Relaxed structures from a DFT study of interstitial C in ZrO2 (Pca21)

They can include metastable forms and reference structures, such as a clean host or a free molecule. Learned potentials proposed many of the starting structures, and made any amorphous part.

A periodic cell (CO64Zr32, charge +3, net moment 1 μB), relaxed in HSE06:
97
Lattice="10.5722 0 0 5.2861 -10.1442 0 5.2861 0 -10.1948" pbc="T T T"
Zr 10.744 -9.005 -10.185
Zr 18.702 -6.298 -10.19
Zr 10.754 -3.919 -10.179
Zr 8.139 -1.198 -10.188
O 17.301 -5.194 -8.97
O 14.662 -9.979 -8.908
O 19.932 -10.035 -8.906
O 12.021 -5.311 -8.892
O 9.398 -4.942 -8.888
O 6.746 -0.213 -8.863
O 12.039 -0.25 -8.916
O 14.742 -4.547 -8.835
O 11.313 -7.998 -8.382
O 16.581 -7.983 -8.386
O 8.65 -7.314 -8.381
O 13.97 -7.175 -8.409
O 11.308 -2.888 -8.36
O 16.281 -2.895 -8.39
O 14.073 -2.397 -8.39
O 8.585 -2.254 -8.39
C 15.016 -3.342 -8.241
Zr 18.317 -8.99 -7.655
Zr 13.107 -8.92 -7.631
Zr 10.386 -6.342 -7.633
Zr 7.833 -3.973 -7.606
Zr 10.392 -1.207 -7.628
Zr 15.734 -6.363 -7.543
Zr 12.822 -4.016 -7.454
Zr 5.2 -0.946 -7.514
O 14.428 -10.006 -6.361
O 9.164 -9.948 -6.365
O 6.463 -5.238 -6.369
O 11.798 -0.223 -6.366
O 11.667 -5.258 -6.325
O 14.356 -5.006 -6.338
O 9.082 -4.946 -6.335
O 6.537 -0.096 -6.317
O 7.195 -7.959 -5.873
O 12.506 -7.914 -5.864
O 15.157 -7.359 -5.855
O 7.173 -2.84 -5.92
O 4.579 -2.174 -5.85
O 9.853 -7.297 -5.811
O 12.464 -2.902 -5.758
O 9.844 -2.249 -5.846
Zr 16.046 -9.027 -5.075
Zr 8.075 -6.323 -5.061
Zr 5.452 -3.873 -5.084
Zr 8.111 -1.223 -5.073
Zr 13.413 -1.209 -5.077
Zr 10.755 -8.921 -5.025
Zr 13.389 -6.313 -5.033
Zr 10.679 -3.892 -4.99
O 9.383 -10.003 -3.814
O 14.678 -10.013 -3.806
O 6.738 -5.266 -3.813
O 12.034 -5.269 -3.833
O 9.362 -4.957 -3.778
O 14.692 -4.928 -3.803
O 6.753 -0.196 -3.8
O 12.027 -0.236 -3.804
O 6.053 -7.977 -3.303
O 11.35 -7.961 -3.279
O 8.684 -7.344 -3.289
O 13.986 -7.312 -3.277
O 6.053 -2.884 -3.313
O 8.697 -2.268 -3.322
O 3.408 -2.244 -3.311
O 11.301 -2.952 -3.183
Zr 7.788 -9.022 -2.553
Zr 10.415 -6.324 -2.552
Zr 13.145 -3.942 -2.591
Zr 13.097 -8.99 -2.538
Zr 5.166 -6.3 -2.539
Zr 7.782 -3.914 -2.534
Zr 5.156 -1.219 -2.544
Zr 10.438 -1.223 -2.531
O 9.18 -9.99 -1.268
O 14.456 -10.006 -1.271
O 6.534 -5.285 -1.258
O 11.873 -5.346 -1.346
O 3.9 -4.926 -1.254
O 6.542 -0.217 -1.271
O 9.193 -4.944 -1.236
O 1.241 -0.214 -1.243
O 9.855 -2.247 -0.751
O 7.219 -7.98 -0.746
O 12.529 -7.995 -0.715
O 4.6 -7.319 -0.73
O 9.866 -7.304 -0.731
O 1.965 -2.908 -0.743
O 7.222 -2.893 -0.745
O 4.592 -2.229 -0.731
Zr 10.871 -3.953 -0.262
Zr 8.087 -1.19 -0.076
Zr 10.765 -8.989 -0.01
Zr 8.055 -6.346 -0.046

A periodic cell (CO64Zr32, charge +2), relaxed in HSE06:
97
Lattice="10.5722 0 0 5.2861 -10.1442 0 5.2861 0 -10.1948" pbc="T T T"
Zr 10.727 -8.929 -10.177
Zr 16.097 -8.86 -10.18
Zr 13.332 -6.263 -10.171
Zr 18.692 -6.245 -10.163
Zr 10.751 -3.853 -10.176
Zr 13.408 -1.174 -10.165
Zr 8.226 -0.924 -10.157
Zr 15.888 -3.95 -10.146
O 19.975 -9.973 -8.9
O 14.688 -9.889 -8.887
O 12.006 -5.2 -8.922
O 17.29 -5.2 -8.947
O 9.374 -4.872 -8.924
O 14.627 -4.88 -8.91
O 6.755 -0.117 -8.894
O 12.042 -0.139 -8.911
O 6.038 -2.826 -8.503
O 11.304 -7.895 -8.389
O 16.61 -7.902 -8.357
O 8.668 -7.263 -8.4
O 11.314 -2.841 -8.367
O 8.662 -2.169 -8.45
O 13.962 -2.201 -8.371
O 13.913 -7.227 -8.324
Zr 7.773 -3.841 -7.669
Zr 13.039 -8.918 -7.603
Zr 18.356 -8.929 -7.64
Zr 15.703 -6.251 -7.64
Zr 10.411 -6.239 -7.635
Zr 13.036 -3.863 -7.618
Zr 5.155 -1.184 -7.642
Zr 10.404 -1.179 -7.65
O 9.131 -9.952 -6.366
O 14.419 -9.969 -6.357
O 6.495 -5.236 -6.385
O 11.78 -5.233 -6.387
O 9.113 -4.895 -6.382
O 14.438 -4.894 -6.39
O 11.792 -0.189 -6.365
O 6.467 -0.166 -6.342
O 7.165 -2.838 -5.887
O 9.821 -2.216 -5.874
O 7.205 -7.959 -5.822
O 12.462 -7.968 -5.798
O 9.842 -7.276 -5.828
O 15.135 -7.293 -5.844
O 12.488 -2.881 -5.787
O 4.517 -2.202 -5.814
Zr 13.394 -6.301 -5.182
Zr 13.337 -1.137 -5.188
Zr 10.701 -8.96 -5.054
Zr 16.021 -8.965 -5.086
Zr 8.072 -6.253 -5.108
Zr 5.444 -3.877 -5.117
Zr 10.672 -3.893 -5.113
Zr 8.081 -1.172 -5.102
O 11.871 -5.461 -3.9
O 14.581 -4.906 -3.87
O 9.344 -10.112 -3.793
O 14.659 -9.976 -3.814
O 6.671 -5.236 -3.83
O 9.296 -4.917 -3.824
O 6.748 -0.164 -3.799
O 12.003 -0.246 -3.805
O 5.999 -7.96 -3.287
O 8.628 -7.322 -3.294
O 13.911 -7.238 -3.296
O 11.262 -2.985 -3.314
O 5.931 -2.829 -3.283
O 8.64 -2.21 -3.305
O 11.228 -8.025 -3.202
O 3.214 -2.345 -3.105
Zr 12.934 -4.285 -2.692
Zr 5.129 -6.269 -2.554
Zr 10.386 -1.222 -2.556
Zr 7.749 -8.998 -2.529
Zr 13.09 -8.938 -2.544
Zr 10.31 -6.319 -2.543
Zr 7.73 -3.883 -2.55
Zr 5.263 -1.089 -2.457
C 2.83 -1.889 -1.944
O 14.439 -9.988 -1.268
O 6.453 -5.218 -1.276
O 11.738 -5.193 -1.285
O 3.804 -4.888 -1.293
O 9.069 -4.897 -1.273
O 9.302 -9.702 -1.215
O 2.126 -2.685 -1.191
O 1.187 -0.11 -1.247
O 6.579 -0.137 -1.245
O 4.577 -7.259 -0.76
O 7.223 -7.926 -0.744
O 12.528 -7.894 -0.745
O 7.241 -2.844 -0.746
O 9.928 -2.227 -0.75
O 9.889 -7.151 -0.638
O 4.69 -2.085 -0.649

A periodic cell (CO64Zr32, charge +1, net moment 1 μB), relaxed in HSE06:
97
Lattice="10.5722 0 0 5.2861 -10.1442 0 5.2861 0 -10.1948" pbc="T T T"
Zr 16.089 -8.878 -10.178
Zr 13.348 -6.259 -10.178
Zr 18.684 -6.244 -10.167
Zr 10.745 -3.856 -10.18
Zr 15.913 -3.935 -10.153
Zr 13.399 -1.174 -10.181
Zr 10.702 -8.896 -10.143
O 19.964 -9.976 -8.89
O 14.686 -9.916 -8.883
O 12.008 -5.211 -8.92
O 17.298 -5.206 -8.936
O 9.376 -4.882 -8.915
O 14.643 -4.877 -8.908
O 6.754 -0.133 -8.896
O 12.04 -0.142 -8.922
O 6.041 -2.834 -8.487
O 11.308 -7.905 -8.355
O 16.611 -7.907 -8.357
O 8.678 -7.281 -8.413
O 11.316 -2.849 -8.379
O 8.663 -2.194 -8.447
O 13.963 -2.206 -8.376
O 13.921 -7.24 -8.333
Zr 7.779 -3.85 -7.657
Zr 10.398 -1.191 -7.655
Zr 13.05 -8.94 -7.612
Zr 18.352 -8.942 -7.641
Zr 15.699 -6.255 -7.635
Zr 10.41 -6.242 -7.626
Zr 13.043 -3.867 -7.625
Zr 5.157 -1.184 -7.646
O 9.134 -9.961 -6.361
O 6.49 -5.24 -6.377
O 11.78 -5.244 -6.38
O 9.11 -4.915 -6.373
O 14.43 -4.897 -6.38
O 11.789 -0.192 -6.387
O 14.421 -9.978 -6.347
O 6.473 -0.174 -6.346
O 7.177 -2.847 -5.871
O 9.821 -2.233 -5.885
O 7.209 -7.958 -5.836
O 12.478 -7.975 -5.795
O 9.848 -7.286 -5.821
O 15.14 -7.286 -5.844
O 12.484 -2.878 -5.819
O 4.528 -2.209 -5.818
Zr 13.392 -6.305 -5.155
Zr 13.342 -1.155 -5.182
Zr 10.713 -8.973 -5.052
Zr 16.019 -8.973 -5.091
Zr 8.077 -6.276 -5.085
Zr 5.451 -3.881 -5.111
Zr 10.683 -3.903 -5.11
Zr 8.093 -1.183 -5.076
O 11.916 -5.422 -3.873
O 14.606 -4.911 -3.852
O 11.989 -0.183 -3.871
O 9.338 -10.091 -3.791
O 14.676 -9.99 -3.802
O 6.691 -5.235 -3.827
O 9.318 -4.933 -3.821
O 6.741 -0.174 -3.803
O 6.011 -7.941 -3.3
O 8.637 -7.331 -3.273
O 13.927 -7.263 -3.295
O 11.257 -2.978 -3.344
O 5.949 -2.837 -3.284
O 8.663 -2.217 -3.297
O 11.244 -8.011 -3.22
O 3.237 -2.314 -3.167
Zr 12.981 -4.203 -2.66
Zr 5.14 -6.276 -2.554
Zr 7.744 -9.035 -2.514
Zr 13.084 -8.966 -2.545
Zr 10.336 -6.317 -2.539
Zr 7.744 -3.875 -2.55
Zr 10.469 -1.225 -2.534
Zr 5.181 -1.137 -2.452
C 2.573 -1.709 -2.102
O 14.409 -9.983 -1.255
O 6.458 -5.213 -1.277
O 11.757 -5.175 -1.277
O 3.815 -4.885 -1.279
O 9.088 -4.885 -1.273
O 6.545 -0.153 -1.258
O 9.284 -9.7 -1.192
O 2.094 -2.643 -1.173
O 1.112 -0.015 -1.219
O 4.572 -7.243 -0.755
O 7.218 -7.895 -0.732
O 12.523 -7.898 -0.749
O 7.239 -2.851 -0.744
O 9.925 -2.217 -0.738
O 9.905 -7.149 -0.641
O 4.673 -2.093 -0.648
Zr 2.924 -0.981 -0.003

A periodic cell (CO64Zr32), relaxed in HSE06:
97
Lattice="10.5722 0 0 5.2861 -10.1442 0 5.2861 0 -10.1948" pbc="T T T"
Zr 10.748 -8.952 -10.177
Zr 18.671 -6.272 -10.192
Zr 13.295 -6.142 -10.158
Zr 15.979 -3.95 -10.193
Zr 10.697 -3.879 -10.177
Zr 8.075 -1.215 -10.186
Zr 13.41 -1.208 -10.188
C 15.467 -6.945 -10.068
Zr 16.125 -9.052 -10.015
O 14.642 -10.002 -8.881
O 19.962 -9.968 -8.904
O 17.266 -5.266 -8.922
O 11.953 -5.237 -8.908
O 9.336 -4.913 -8.928
O 14.52 -4.718 -8.873
O 6.73 -0.183 -8.902
O 12.039 -0.227 -8.881
O 11.288 -7.947 -8.368
O 8.623 -7.277 -8.354
O 13.905 -7.28 -8.429
O 5.992 -2.882 -8.392
O 8.644 -2.227 -8.376
O 11.268 -2.882 -8.348
O 13.906 -2.141 -8.326
O 16.581 -8.135 -8.039
Zr 15.676 -6.307 -7.727
Zr 13.042 -8.991 -7.629
Zr 18.387 -8.985 -7.572
Zr 10.393 -6.261 -7.636
Zr 7.744 -3.896 -7.646
Zr 13.044 -3.859 -7.622
Zr 5.123 -1.21 -7.633
Zr 10.406 -1.201 -7.602
O 6.482 -5.29 -6.392
O 11.782 -5.249 -6.377
O 9.133 -4.899 -6.394
O 14.431 -4.94 -6.381
O 6.501 -0.185 -6.355
O 9.172 -9.986 -6.321
O 14.418 -9.984 -6.349
O 11.806 -0.236 -6.317
O 12.502 -7.95 -5.85
O 9.869 -7.261 -5.824
O 15.14 -7.288 -5.833
O 7.208 -2.889 -5.83
O 12.511 -2.883 -5.787
O 4.566 -2.23 -5.826
O 9.842 -2.199 -5.817
O 7.274 -8.007 -5.72
Zr 10.746 -8.955 -5.08
Zr 16.04 -8.961 -5.099
Zr 8.071 -6.26 -5.116
Zr 13.4 -6.279 -5.108
Zr 5.443 -3.919 -5.11
Zr 10.746 -3.87 -5.13
Zr 8.082 -1.191 -5.072
Zr 13.389 -1.189 -5.059
O 9.34 -4.853 -3.881
O 9.38 -9.966 -3.789
O 14.663 -9.973 -3.811
O 6.713 -5.249 -3.825
O 11.993 -5.239 -3.848
O 14.643 -4.905 -3.825
O 6.727 -0.154 -3.807
O 12.022 -0.181 -3.777
O 5.997 -7.948 -3.263
O 11.312 -7.907 -3.309
O 8.659 -7.254 -3.314
O 13.926 -7.275 -3.268
O 5.994 -2.861 -3.287
O 11.271 -2.883 -3.277
O 3.356 -2.21 -3.258
O 8.631 -2.186 -3.26
Zr 10.411 -6.179 -2.72
Zr 7.73 -3.864 -2.552
Zr 13.053 -8.965 -2.519
Zr 7.775 -8.944 -2.525
Zr 5.112 -6.267 -2.547
Zr 13.041 -3.879 -2.546
Zr 5.121 -1.173 -2.514
Zr 10.417 -1.182 -2.534
O 9.104 -10.026 -1.252
O 14.442 -9.974 -1.261
O 11.738 -5.326 -1.288
O 6.45 -5.21 -1.278
O 3.819 -4.905 -1.276
O 9.126 -4.942 -1.327
O 6.535 -0.216 -1.259
O 1.201 -0.171 -1.244
O 9.828 -7.501 -0.99
O 12.529 -7.993 -0.668
O 7.228 -7.905 -0.727
O 4.573 -7.268 -0.722
O 1.906 -2.912 -0.736
O 7.217 -2.896 -0.703
O 4.564 -2.212 -0.721
O 9.852 -2.232 -0.725

A periodic cell (CO64Zr32, charge -1, net moment 1 μB), relaxed in HSE06:
97
Lattice="10.5722 0 0 5.2861 -10.1442 0 5.2861 0 -10.1948" pbc="T T T"
Zr 10.741 -8.96 -10.179
Zr 10.716 -3.902 -10.193
Zr 8.069 -1.211 -10.19
Zr 13.392 -1.201 -10.193
Zr 13.374 -6.209 -10.122
Zr 16.085 -8.975 -10.034
C 15.504 -6.893 -10.044
O 14.615 -9.957 -8.881
O 19.94 -9.966 -8.91
O 11.954 -5.246 -8.928
O 17.292 -5.223 -8.932
O 9.34 -4.91 -8.937
O 14.519 -4.696 -8.871
O 6.707 -0.191 -8.908
O 12.014 -0.208 -8.895
O 8.588 -7.268 -8.353
O 5.987 -2.876 -8.385
O 11.263 -2.878 -8.356
O 8.639 -2.203 -8.374
O 11.242 -7.975 -8.347
O 13.887 -2.131 -8.319
O 13.78 -7.185 -8.178
O 16.549 -8.144 -8.02
Zr 10.39 -6.259 -7.657
Zr 15.646 -6.327 -7.743
Zr 7.746 -3.886 -7.653
Zr 13.021 -8.984 -7.612
Zr 18.372 -8.991 -7.581
Zr 13.034 -3.869 -7.635
Zr 5.114 -1.212 -7.644
Zr 10.401 -1.179 -7.625
O 6.485 -5.292 -6.409
O 11.777 -5.254 -6.394
O 9.137 -4.897 -6.405
O 14.435 -4.921 -6.372
O 6.495 -0.195 -6.357
O 9.162 -9.986 -6.326
O 14.422 -9.98 -6.344
O 11.804 -0.242 -6.321
O 12.501 -7.981 -5.796
O 9.871 -7.26 -5.832
O 15.168 -7.273 -5.771
O 7.213 -2.895 -5.823
O 12.513 -2.888 -5.788
O 4.573 -2.225 -5.82
O 9.847 -2.202 -5.832
O 7.277 -8.015 -5.718
Zr 10.741 -8.959 -5.08
Zr 16.048 -8.966 -5.087
Zr 8.073 -6.261 -5.134
Zr 13.409 -6.288 -5.122
Zr 5.443 -3.929 -5.122
Zr 10.746 -3.875 -5.138
Zr 8.09 -1.198 -5.074
Zr 13.393 -1.196 -5.06
O 12.004 -5.239 -3.873
O 9.336 -4.859 -3.888
O 9.386 -9.972 -3.785
O 14.671 -9.985 -3.808
O 6.712 -5.26 -3.841
O 14.644 -4.904 -3.826
O 6.728 -0.174 -3.815
O 12.035 -0.178 -3.778
O 11.318 -7.921 -3.324
O 8.653 -7.263 -3.335
O 13.927 -7.274 -3.257
O 5.992 -2.877 -3.282
O 11.273 -2.886 -3.288
O 3.356 -2.209 -3.259
O 8.635 -2.197 -3.263
O 6.004 -7.961 -3.226
Zr 10.421 -6.196 -2.722
Zr 7.736 -3.887 -2.553
Zr 13.047 -3.892 -2.555
Zr 13.052 -8.974 -2.53
Zr 7.794 -8.944 -2.516
Zr 5.115 -6.268 -2.546
Zr 5.131 -1.185 -2.508
Zr 10.419 -1.199 -2.522
O 9.11 -10.026 -1.252
O 14.445 -9.983 -1.266
O 11.785 -5.298 -1.337
O 6.472 -5.226 -1.296
O 3.834 -4.906 -1.28
O 9.145 -4.923 -1.325
O 1.204 -0.177 -1.251
O 6.531 -0.21 -1.272
O 9.863 -7.431 -1.062
O 7.254 -7.95 -0.664
O 12.568 -8.012 -0.69
O 4.588 -7.26 -0.706
O 1.905 -2.901 -0.744
O 7.213 -2.892 -0.715
O 4.564 -2.217 -0.714
O 9.85 -2.234 -0.715
Zr 13.357 -6.275 -0.009
Zr 10.698 -3.987 -0.012

A periodic cell (CO64Zr32, charge -2), relaxed in HSE06:
97
Lattice="10.5722 0 0 5.2861 -10.1442 0 5.2861 0 -10.1948" pbc="T T T"
Zr 10.713 -3.9 -10.162
Zr 13.365 -1.196 -10.161
Zr 10.731 -8.984 -10.148
Zr 15.992 -8.953 -10.138
Zr 18.636 -6.283 -10.148
Zr 8.047 -1.237 -10.133
O 14.594 -4.978 -9.068
O 14.676 -10.023 -8.885
O 19.961 -9.99 -8.882
O 11.985 -5.285 -8.912
O 17.27 -5.204 -8.903
O 9.347 -4.916 -8.888
O 12.016 -0.182 -8.894
O 6.759 -0.121 -8.89
O 6.088 -2.723 -8.564
O 13.944 -7.34 -8.46
O 11.275 -7.939 -8.361
O 16.584 -7.943 -8.384
O 8.626 -7.28 -8.351
O 11.268 -2.889 -8.379
O 8.66 -2.247 -8.362
O 13.921 -2.162 -8.383
Zr 18.31 -8.956 -7.612
Zr 13.063 -8.933 -7.607
Zr 10.414 -6.253 -7.625
Zr 15.659 -6.206 -7.599
Zr 7.735 -3.913 -7.612
Zr 13.072 -3.911 -7.644
Zr 5.109 -1.236 -7.583
Zr 10.406 -1.222 -7.616
O 15.25 -4.07 -7.038
O 11.723 -5.241 -6.36
O 9.14 -4.884 -6.363
O 6.475 -0.175 -6.352
O 11.749 -0.184 -6.351
O 14.385 -10.023 -6.349
O 9.112 -9.95 -6.348
O 6.609 -5.386 -6.308
C 14.43 -4.902 -6.302
O 15.107 -7.419 -5.869
O 7.159 -2.868 -5.881
O 12.464 -2.818 -5.853
O 7.219 -8.004 -5.778
O 12.466 -7.94 -5.835
O 9.842 -7.28 -5.815
O 9.821 -2.222 -5.814
O 4.601 -2.05 -5.635
Zr 10.724 -8.968 -5.087
Zr 16.009 -8.992 -5.07
Zr 8.093 -6.275 -5.09
Zr 13.438 -6.25 -5.086
Zr 10.737 -3.899 -5.098
Zr 8.062 -1.205 -5.09
Zr 13.375 -1.191 -5.065
Zr 5.43 -3.922 -5.036
O 14.633 -10.004 -3.799
O 9.345 -9.947 -3.769
O 12.005 -5.257 -3.813
O 6.721 -5.246 -3.787
O 9.362 -4.918 -3.841
O 6.706 -0.189 -3.803
O 11.997 -0.203 -3.772
O 14.656 -4.936 -3.681
O 5.986 -7.961 -3.269
O 11.281 -7.957 -3.282
O 8.622 -7.288 -3.257
O 13.939 -7.323 -3.25
O 11.272 -2.887 -3.281
O 8.625 -2.228 -3.298
O 5.994 -2.866 -3.216
O 3.334 -2.22 -3.249
Zr 10.389 -6.273 -2.564
Zr 7.75 -8.977 -2.515
Zr 13.025 -8.973 -2.525
Zr 5.11 -6.304 -2.479
Zr 7.744 -3.888 -2.529
Zr 13.045 -3.919 -2.533
Zr 5.08 -1.196 -2.519
Zr 10.394 -1.213 -2.534
O 11.749 -5.272 -1.258
O 9.111 -4.933 -1.331
O 9.071 -10.015 -1.225
O 14.389 -9.986 -1.246
O 6.468 -5.252 -1.247
O 3.81 -4.93 -1.202
O 1.157 -0.21 -1.231
O 6.444 -0.177 -1.244
O 9.835 -7.319 -0.779
O 1.916 -2.886 -0.785
O 9.812 -2.242 -0.774
O 7.169 -7.962 -0.748
O 12.484 -7.954 -0.723
O 4.547 -7.294 -0.684
O 7.204 -2.887 -0.699
O 4.547 -2.23 -0.711
Zr 8.08 -6.274 -0.019
Zr 10.722 -3.894 -0.014

A periodic cell (CO64Zr32, charge +4), relaxed in DD-RSH-CAM:
97
Lattice="10.5722 0 0 5.2861 -10.1442 0 5.2861 0 -10.1948" pbc="T T T"
Zr 16.054 -8.976 -10.181
Zr 18.652 -6.247 -10.188
Zr 8.076 -1.157 -10.182
O 14.635 -5.044 -9.003
O 19.957 -9.932 -8.918
O 17.312 -5.205 -8.889
O 9.351 -4.85 -8.899
O 12.013 -0.182 -8.911
O 6.709 -0.103 -8.91
O 14.678 -9.972 -8.844
O 12.028 -5.784 -8.835
C 12.305 -6.969 -8.501
O 16.506 -7.895 -8.431
O 8.638 -7.296 -8.392
O 13.511 -7.348 -8.45
O 11.344 -3.02 -8.432
O 6 -2.828 -8.424
O 8.669 -2.183 -8.419
O 13.935 -2.199 -8.435
O 11.383 -7.782 -8.262
Zr 5.074 -1.179 -7.66
Zr 18.288 -8.962 -7.618
Zr 15.774 -6.192 -7.593
Zr 7.71 -3.797 -7.633
Zr 10.451 -1.274 -7.62
Zr 13.128 -9.277 -7.459
Zr 13.104 -3.738 -7.466
Zr 10.069 -6.12 -7.433
O 9.12 -9.962 -6.369
O 11.667 -5.177 -6.404
O 14.351 -4.975 -6.38
O 6.474 -0.217 -6.359
O 11.747 -0.151 -6.36
O 14.439 -10.139 -6.29
O 6.384 -5.197 -6.325
O 8.934 -4.932 -6.315
O 15.051 -7.389 -5.997
O 12.48 -7.974 -5.886
O 17.726 -7.899 -5.882
O 7.154 -2.839 -5.85
O 12.464 -2.782 -5.857
O 4.475 -2.263 -5.945
O 9.822 -2.314 -5.906
O 9.763 -7.289 -5.765
Zr 10.749 -8.944 -5.074
Zr 16.019 -8.948 -5.062
Zr 13.384 -6.326 -5.072
Zr 5.404 -3.834 -5.051
Zr 13.384 -1.123 -5.057
Zr 10.727 -3.869 -5.032
Zr 8.089 -1.279 -4.995
Zr 7.996 -6.302 -4.944
O 9.409 -4.938 -3.856
O 14.691 -9.997 -3.787
O 9.386 -9.936 -3.803
O 6.716 -5.181 -3.759
O 12.066 -5.228 -3.827
O 14.675 -4.922 -3.812
O 6.743 -0.145 -3.815
O 12.044 -0.127 -3.799
O 6.075 -7.856 -3.363
O 11.355 -7.895 -3.358
O 14.011 -7.313 -3.349
O 6.051 -2.776 -3.34
O 11.35 -2.844 -3.313
O 3.427 -2.211 -3.348
O 8.727 -2.243 -3.307
O 8.657 -7.221 -3.169
Zr 10.518 -6.22 -2.612
Zr 5.135 -1.134 -2.552
Zr 7.779 -8.933 -2.505
Zr 13.072 -8.943 -2.548
Zr 5.138 -6.251 -2.519
Zr 13.089 -3.856 -2.547
Zr 7.744 -3.821 -2.546
Zr 10.453 -1.196 -2.541
O 9.231 -4.801 -1.385
O 14.44 -9.957 -1.272
O 11.812 -5.225 -1.265
O 3.867 -4.893 -1.262
O 6.51 -0.155 -1.273
O 1.205 -0.144 -1.276
O 9.136 -9.957 -1.233
O 6.534 -5.194 -1.21
O 12.489 -7.918 -0.768
O 4.55 -7.288 -0.756
O 9.877 -7.279 -0.782
O 1.925 -2.823 -0.767
O 7.173 -2.822 -0.781
O 4.538 -2.191 -0.784
O 7.164 -7.89 -0.742
O 9.851 -2.184 -0.745
Zr 8.267 -6.192 -0.327
Zr 5.379 -9.009 -0.099
Zr 5.37 -3.793 -0.055
Zr 10.76 -3.859 -0.01
Zr 8.098 -1.181 -0.017

A periodic cell (CO64Zr32, charge +3, net moment 1 μB), relaxed in DD-RSH-CAM:
97
Lattice="10.5722 0 0 5.2861 -10.1442 0 5.2861 0 -10.1948" pbc="T T T"
Zr 10.74 -8.996 -10.173
Zr 18.702 -6.298 -10.183
Zr 10.75 -3.918 -10.17
Zr 8.14 -1.201 -10.176
O 17.336 -5.172 -8.973
O 19.953 -10.053 -8.904
O 14.683 -9.998 -8.901
O 12.038 -5.299 -8.891
O 9.419 -4.959 -8.881
O 6.765 -0.201 -8.85
O 12.06 -0.228 -8.905
O 14.78 -4.557 -8.81
O 11.332 -7.976 -8.409
O 16.595 -7.963 -8.41
O 8.672 -7.342 -8.411
O 13.985 -7.193 -8.43
O 11.313 -2.87 -8.381
O 16.274 -2.881 -8.407
O 14.081 -2.435 -8.392
O 8.594 -2.273 -8.416
C 15.029 -3.354 -8.235
Zr 18.315 -8.981 -7.643
Zr 13.109 -8.916 -7.617
Zr 10.386 -6.352 -7.623
Zr 7.838 -3.97 -7.592
Zr 10.391 -1.213 -7.611
Zr 15.728 -6.378 -7.519
Zr 5.203 -0.948 -7.496
Zr 12.816 -4.015 -7.439
O 9.137 -9.969 -6.359
O 14.406 -10.024 -6.354
O 6.427 -5.208 -6.371
O 11.773 -0.202 -6.359
O 11.624 -5.226 -6.324
O 9.047 -4.973 -6.326
O 14.321 -5.037 -6.331
O 6.515 -0.067 -6.304
O 12.484 -7.888 -5.89
O 17.746 -7.933 -5.897
O 15.135 -7.387 -5.871
O 7.151 -2.812 -5.943
O 9.823 -2.268 -5.87
O 9.831 -7.324 -5.837
O 12.444 -2.872 -5.773
O 4.573 -2.181 -5.848
Zr 16.045 -9.023 -5.057
Zr 5.455 -3.859 -5.065
Zr 8.107 -1.228 -5.061
Zr 13.41 -1.215 -5.061
Zr 10.748 -8.913 -5.008
Zr 8.067 -6.329 -5.045
Zr 13.381 -6.324 -5.013
Zr 10.672 -3.875 -4.971
O 9.406 -10.018 -3.805
O 14.702 -10.034 -3.797
O 6.759 -5.248 -3.804
O 12.06 -5.243 -3.835
O 9.385 -4.976 -3.765
O 14.715 -4.941 -3.793
O 6.777 -0.175 -3.784
O 12.049 -0.215 -3.792
O 8.719 -2.297 -3.35
O 6.078 -7.952 -3.328
O 11.379 -7.932 -3.304
O 8.707 -7.371 -3.317
O 14.014 -7.336 -3.296
O 6.075 -2.86 -3.331
O 3.429 -2.265 -3.329
O 11.326 -2.922 -3.213
Zr 13.153 -3.939 -2.582
Zr 7.797 -9.018 -2.54
Zr 13.105 -8.983 -2.521
Zr 5.177 -6.307 -2.525
Zr 10.417 -6.335 -2.538
Zr 7.79 -3.911 -2.523
Zr 5.16 -1.224 -2.529
Zr 10.444 -1.228 -2.518
O 11.857 -5.33 -1.353
O 9.165 -10.009 -1.261
O 14.437 -10.023 -1.261
O 6.527 -0.209 -1.258
O 6.523 -5.27 -1.249
O 9.18 -4.96 -1.218
O 3.888 -4.942 -1.248
O 1.223 -0.199 -1.231
O 7.204 -7.965 -0.771
O 4.585 -7.34 -0.754
O 9.847 -7.332 -0.759
O 1.948 -2.885 -0.761
O 7.207 -2.874 -0.767
O 4.577 -2.252 -0.751
O 9.837 -2.267 -0.778
O 12.507 -7.969 -0.741
Zr 10.869 -3.95 -0.255
Zr 8.08 -1.193 -0.064
Zr 10.762 -8.987 0.001
Zr 8.041 -6.355 -0.041
